Relaxed structures: BaNiO3

In BaNiO3, a fraction x of the Ni atoms was replaced by Pd. Every composition used one cell of 10 atoms with 2 of these sites, and the atoms and the lattice relaxed.

Ba2NiPdO6 (P3m1), relaxed in PBEsol+U (our DFT code):
{"group": "P3m1", "cell": {"a": 5.616, "c": 5.066}, "sites": [["Ba", "1b", "1/3", "2/3", 0.0313], ["Ba", "1c", "2/3", "1/3", 0.5572], ["Ni", "1a", 0, 0, 0.7285], ["O", "3d", 0.1511, 0.3022, 0.4937], ["O", "3d", 0.3016, 0.1508, 0.9616], ["Pd", "1a", 0, 0, 0.2293]]}

BaPdO3 (P63mc), relaxed in PBEsol (VASP):
{"group": "P6_3mc", "cell": {"a": 5.651, "c": 5.345}, "sites": [["Ba", "2b", "1/3", "2/3", 0.0803], ["O", "6c", 0.1531, 0.3062, 0.4685], ["Pd", "2a", 0, 0, 0.2203]]}

BaPdO3 (P63mc), relaxed in PBEsol+U (our DFT code):
{"group": "P6_3mc", "cell": {"a": 5.655, "c": 5.347}, "sites": [["Ba", "2b", "1/3", "2/3", 0.0811], ["O", "6c", 0.1528, 0.3057, 0.4683], ["Pd", "2a", 0, 0, 0.2202]]}
